Relaxed structures: LaFBrI

In LaFBrI, one I atom in 7 was replaced by S, Cl or Te. All runs used one cell of 28 atoms, in which the atoms and the lattice relaxed.

LaFBrI (R3m), relaxed in r2SCAN+D3(BJ) (our DFT code):
{"group": "R3m", "cell": {"a": 4.25, "c": 22.417}, "sites": [["Br", "3a", 0, 0, 0.7531], ["F", "3a", 0, 0, 0.3339], ["I", "3a", 0, 0, 0.5665], ["La", "3a", 0, 0, 0.0002]]}

LaFBrI (R3m), relaxed in rVV10 (our DFT code):
{"group": "R3m", "cell": {"a": 4.281, "c": 22.146}, "sites": [["Br", "3a", 0, 0, 0.2445], ["F", "3a", 0, 0, 0.6661], ["I", "3a", 0, 0, 0.4359], ["La", "3a", 0, 0, 0.9997]]}

LaFBrI (R3m), relaxed in vdW-DF3-opt1 (Quantum ESPRESSO):
{"group": "R3m", "cell": {"a": 4.224, "c": 22.091}, "sites": [["Br", "3a", 0, 0, 0.2458], ["F", "3a", 0, 0, 0.6661], ["I", "3a", 0, 0, 0.4345], ["La", "3a", 0, 0, 0.9998]]}

LaFBrI (R3m), relaxed in r2SCAN+D4 (our DFT code):
{"group": "R3m", "cell": {"a": 4.255, "c": 22.631}, "sites": [["Br", "3a", 0, 0, 0.7523], ["F", "3a", 0, 0, 0.3339], ["I", "3a", 0, 0, 0.5674], ["La", "3a", 0, 0, 0.0002]]}

LaFBrI (R3m), relaxed in HSE06+D3(BJ) (our DFT code):
{"group": "R3m", "cell": {"a": 4.213, "c": 21.659}, "sites": [["Br", "3a", 0, 0, 0.2445], ["F", "3a", 0, 0, 0.666], ["I", "3a", 0, 0, 0.436], ["La", "3a", 0, 0, 0.9997]]}

S substituting for I in LaFBrI (R3m), 1 in 7, spin-polarized, relaxed in r2SCAN+D3(BJ) (our DFT code):
{"group": "R3", "cell": {"a": 11.252, "c": 22.278}, "sites": [["Br", "3a", 0, 0, 0.3914], ["Br", "9b", 0.048, 0.2351, 0.0572], ["Br", "9b", 0.143, 0.7111, 0.3895], ["F", "3a", 0, 0, 0.811], ["F", "9b", 0.0485, 0.242, 0.4739], ["F", "9b", 0.1444, 0.7159, 0.8113], ["I", "9b", 0.0498, 0.2418, 0.2453], ["I", "9b", 0.1429, 0.7168, 0.5779], ["La", "3a", 0, 0, 0.1449], ["La", "9b", 0.0473, 0.2379, 0.8101], ["La", "9b", 0.1416, 0.7143, 0.1436], ["S", "3a", 0, 0, 0.5495]]}

S substituting for I in LaFBrI (R3m), 1 in 7, spin-polarized, relaxed in rVV10 (our DFT code):
{"group": "R3", "cell": {"a": 11.27, "c": 22.18}, "sites": [["Br", "3a", 0, 0, 0.6153], ["Br", "9b", 0.0462, 0.8099, 0.2797], ["Br", "9b", 0.1466, 0.4328, 0.6115], ["F", "3a", 0, 0, 0.1894], ["F", "9b", 0.0458, 0.8077, 0.8545], ["F", "9b", 0.1376, 0.4225, 0.1932], ["I", "9b", 0.0514, 0.8119, 0.0859], ["I", "9b", 0.1393, 0.4254, 0.4185], ["La", "3a", 0, 0, 0.8554], ["La", "9b", 0.0458, 0.8152, 0.5221], ["La", "9b", 0.1453, 0.4276, 0.8584], ["S", "3a", 0, 0, 0.4455]]}

S substituting for I in LaFBrI (R3m), 1 in 7, spin-polarized, relaxed in r2SCAN+D4 (our DFT code):
{"group": "R3", "cell": {"a": 11.266, "c": 22.493}, "sites": [["Br", "3a", 0, 0, 0.8207], ["Br", "9b", 0.0479, 0.2348, 0.4866], ["Br", "9b", 0.1427, 0.711, 0.819], ["F", "3a", 0, 0, 0.2395], ["F", "9b", 0.0485, 0.2423, 0.9025], ["F", "9b", 0.1445, 0.7159, 0.2399], ["I", "9b", 0.0499, 0.242, 0.6731], ["I", "9b", 0.1429, 0.7167, 0.0057], ["La", "3a", 0, 0, 0.5736], ["La", "9b", 0.0474, 0.238, 0.2387], ["La", "9b", 0.1417, 0.7143, 0.5722], ["S", "3a", 0, 0, 0.9769]]}

S substituting for I in LaFBrI (R3m), 1 in 7, spin-polarized, relaxed in HSE06+D3(BJ) (our DFT code):
{"group": "R3", "cell": {"a": 11.16, "c": 21.489}, "sites": [["Br", "3a", 0, 0, 0.3894], ["Br", "9b", 0.0483, 0.2356, 0.0548], ["Br", "9b", 0.144, 0.7115, 0.3867], ["F", "3a", 0, 0, 0.8108], ["F", "9b", 0.0485, 0.2414, 0.4742], ["F", "9b", 0.1439, 0.7157, 0.8108], ["I", "9b", 0.049, 0.2407, 0.2478], ["I", "9b", 0.1432, 0.7162, 0.5804], ["La", "3a", 0, 0, 0.1447], ["La", "9b", 0.0473, 0.2378, 0.8098], ["La", "9b", 0.1416, 0.7142, 0.1438], ["S", "3a", 0, 0, 0.5537]]}

Cl substituting for I in LaFBrI (R3m), 1 in 7, relaxed in r2SCAN+D3(BJ) (our DFT code):
{"group": "R3", "cell": {"a": 11.213, "c": 22.371}, "sites": [["Br", "3a", 0, 0, 0.3879], ["Br", "9b", 0.0477, 0.2373, 0.0572], ["Br", "9b", 0.1439, 0.7143, 0.3901], ["Cl", "3a", 0, 0, 0.554], ["F", "3a", 0, 0, 0.8109], ["F", "9b", 0.0476, 0.2387, 0.4759], ["F", "9b", 0.142, 0.7135, 0.8102], ["I", "9b", 0.0493, 0.2409, 0.2443], ["I", "9b", 0.1424, 0.7169, 0.5776], ["La", "3a", 0, 0, 0.1441], ["La", "9b", 0.0488, 0.2385, 0.8102], ["La", "9b", 0.1449, 0.7135, 0.1432]]}

Cl substituting for I in LaFBrI (R3m), 1 in 7, relaxed in rVV10 (our DFT code):
{"group": "R3", "cell": {"a": 11.298, "c": 22.084}, "sites": [["Br", "3a", 0, 0, 0.6143], ["Br", "9b", 0.0477, 0.8109, 0.2791], ["Br", "9b", 0.1438, 0.4292, 0.6118], ["Cl", "3a", 0, 0, 0.4437], ["F", "3a", 0, 0, 0.189], ["F", "9b", 0.0468, 0.8085, 0.8565], ["F", "9b", 0.1421, 0.4278, 0.1908], ["I", "9b", 0.0502, 0.8092, 0.0865], ["I", "9b", 0.1416, 0.4259, 0.4199], ["La", "3a", 0, 0, 0.856], ["La", "9b", 0.0468, 0.8115, 0.5233], ["La", "9b", 0.1437, 0.4282, 0.8566]]}

Cl substituting for I in LaFBrI (R3m), 1 in 7, relaxed in vdW-DF3-opt1 (Quantum ESPRESSO):
{"group": "R3", "cell": {"a": 11.147, "c": 22.039}, "sites": [["Br", "3a", 0, 0, 0.387], ["Br", "9b", 0.0478, 0.2375, 0.0562], ["Br", "9b", 0.1439, 0.7145, 0.389], ["Cl", "3a", 0, 0, 0.5552], ["F", "3a", 0, 0, 0.8108], ["F", "9b", 0.0476, 0.2388, 0.476], ["F", "9b", 0.1418, 0.7134, 0.8102], ["I", "9b", 0.0489, 0.2405, 0.2453], ["I", "9b", 0.1426, 0.7167, 0.5786], ["La", "3a", 0, 0, 0.144], ["La", "9b", 0.0488, 0.2385, 0.8101], ["La", "9b", 0.1448, 0.7135, 0.1433]]}

Cl substituting for I in LaFBrI (R3m), 1 in 7, relaxed in r2SCAN+D4 (our DFT code):
{"group": "R3", "cell": {"a": 11.226, "c": 22.599}, "sites": [["Br", "3a", 0, 0, 0.3886], ["Br", "9b", 0.0476, 0.2373, 0.058], ["Br", "9b", 0.1438, 0.7143, 0.391], ["Cl", "3a", 0, 0, 0.553], ["F", "3a", 0, 0, 0.811], ["F", "9b", 0.0476, 0.2388, 0.4759], ["F", "9b", 0.1421, 0.7136, 0.8103], ["I", "9b", 0.0494, 0.241, 0.2434], ["I", "9b", 0.1424, 0.717, 0.5768], ["La", "3a", 0, 0, 0.1442], ["La", "9b", 0.0488, 0.2385, 0.8103], ["La", "9b", 0.1449, 0.7136, 0.1432]]}

Cl substituting for I in LaFBrI (R3m), 1 in 7, relaxed in HSE06+D3(BJ) (our DFT code):
{"group": "R3", "cell": {"a": 11.122, "c": 21.591}, "sites": [["Br", "3a", 0, 0, 0.3859], ["Br", "9b", 0.0481, 0.2379, 0.0548], ["Br", "9b", 0.1445, 0.7146, 0.3873], ["Cl", "3a", 0, 0, 0.5575], ["F", "3a", 0, 0, 0.8107], ["F", "9b", 0.0476, 0.2386, 0.4761], ["F", "9b", 0.1417, 0.7134, 0.8099], ["I", "9b", 0.0486, 0.2401, 0.2468], ["I", "9b", 0.1428, 0.7164, 0.5802], ["La", "3a", 0, 0, 0.1437], ["La", "9b", 0.0488, 0.2384, 0.8099], ["La", "9b", 0.1448, 0.7134, 0.1435]]}

Te substituting for I in LaFBrI (R3m), 1 in 7, spin-polarized, relaxed in r2SCAN+D3(BJ) (our DFT code):
{"group": "R3", "cell": {"a": 11.213, "c": 22.529}, "sites": [["Br", "3a", 0, 0, 0.388], ["Br", "9b", 0.0466, 0.2361, 0.0565], ["Br", "9b", 0.1435, 0.7136, 0.39], ["F", "3a", 0, 0, 0.8102], ["F", "9b", 0.0474, 0.2391, 0.4743], ["F", "9b", 0.1428, 0.714, 0.8097], ["I", "9b", 0.0495, 0.2412, 0.2432], ["I", "9b", 0.1429, 0.7176, 0.5764], ["La", "3a", 0, 0, 0.1431], ["La", "9b", 0.0486, 0.2386, 0.8094], ["La", "9b", 0.1444, 0.7136, 0.1416], ["Te", "3a", 0, 0, 0.5789]]}

Te substituting for I in LaFBrI (R3m), 1 in 7, spin-polarized, relaxed in rVV10 (our DFT code):
{"group": "R3", "cell": {"a": 11.296, "c": 22.268}, "sites": [["Br", "3a", 0, 0, 0.6144], ["Br", "9b", 0.0469, 0.8101, 0.279], ["Br", "9b", 0.144, 0.4307, 0.6125], ["F", "3a", 0, 0, 0.1898], ["F", "9b", 0.0472, 0.8093, 0.8568], ["F", "9b", 0.1414, 0.4273, 0.1926], ["I", "9b", 0.051, 0.8098, 0.0878], ["I", "9b", 0.1415, 0.4255, 0.421], ["La", "3a", 0, 0, 0.857], ["La", "9b", 0.0469, 0.8113, 0.5251], ["La", "9b", 0.1434, 0.4281, 0.8574], ["Te", "3a", 0, 0, 0.4189]]}

Te substituting for I in LaFBrI (R3m), 1 in 7, spin-polarized, relaxed in r2SCAN+D4 (our DFT code):
{"group": "R3", "cell": {"a": 11.227, "c": 22.75}, "sites": [["Br", "3a", 0, 0, 0.8174], ["Br", "9b", 0.0466, 0.2361, 0.4859], ["Br", "9b", 0.1435, 0.7136, 0.8194], ["F", "3a", 0, 0, 0.2388], ["F", "9b", 0.0474, 0.2391, 0.9029], ["F", "9b", 0.1428, 0.7141, 0.2383], ["I", "9b", 0.0495, 0.2413, 0.6709], ["I", "9b", 0.1429, 0.7177, 0.0041], ["La", "3a", 0, 0, 0.5717], ["La", "9b", 0.0486, 0.2385, 0.238], ["La", "9b", 0.1444, 0.7136, 0.5702], ["Te", "3a", 0, 0, 0.0066]]}
